Relaxed structures: GeS

In GeS, a fraction x of the Ge atoms was replaced by Cd. Every composition used one cell of 8 atoms with 4 of these sites, and the atoms and the lattice relaxed.

GeS (R3m), relaxed in PBEsol (Quantum ESPRESSO):
{"group": "R3m", "cell": {"a": 3.76, "c": 9.458}, "sites": [["Ge", "3a", 0, 0, 0.0014], ["S", "3a", 0, 0, 0.4776]]}

GeS (R3m), relaxed in PBE (VASP):
{"group": "R3m", "cell": {"a": 3.815, "c": 10.003}, "sites": [["Ge", "3a", 0, 0, 0.0076], ["S", "3a", 0, 0, 0.4714]]}

CdGe3S4 (R3m), unstable to distortion according to a learned potential, relaxed in PBE (SIESTA):
{"group": "R3m", "cell": {"a": 7.715, "c": 9.781}, "sites": [["Cd", "3a", 0, 0, 0.9902], ["Ge", "9b", 0.0058, 0.5029, 0.9984], ["S", "3a", 0, 0, 0.5259], ["S", "9b", 0.1759, 0.3518, 0.8576]]}

CdGeS2 (Pm), relaxed in PBEsol (Quantum ESPRESSO):
{"group": "Pm", "cell": {"a": 3.842, "b": 3.767, "c": 5.45, "beta": 91.03}, "sites": [["Cd", "1a", 0.9968, 0, 0.9907], ["Ge", "1b", 0.4999, 0.5, 0.4941], ["S", "1a", 0.9358, 0, 0.5111], ["S", "1b", 0.4836, 0.5, 0.046]]}

CdGeS2 (Pm), relaxed in PBE (VASP):
{"group": "Pm", "cell": {"a": 3.936, "b": 3.832, "c": 5.586, "beta": 91.64}, "sites": [["Cd", "1a", 0.0001, 0, 0.9878], ["Ge", "1b", 0.5047, 0.5, 0.4912], ["S", "1a", 0.9281, 0, 0.5131], ["S", "1b", 0.4831, 0.5, 0.0499]]}

Cd3GeS4 (R3m), relaxed in PBE (SIESTA):
{"group": "R3m", "cell": {"a": 7.755, "c": 9.56}, "sites": [["Cd", "9b", 0.0021, 0.5011, 0.0042], ["Ge", "3a", 0, 0, 0.9998], ["S", "3a", 0, 0, 0.5094], ["S", "9b", 0.019, 0.5095, 0.5208]]}
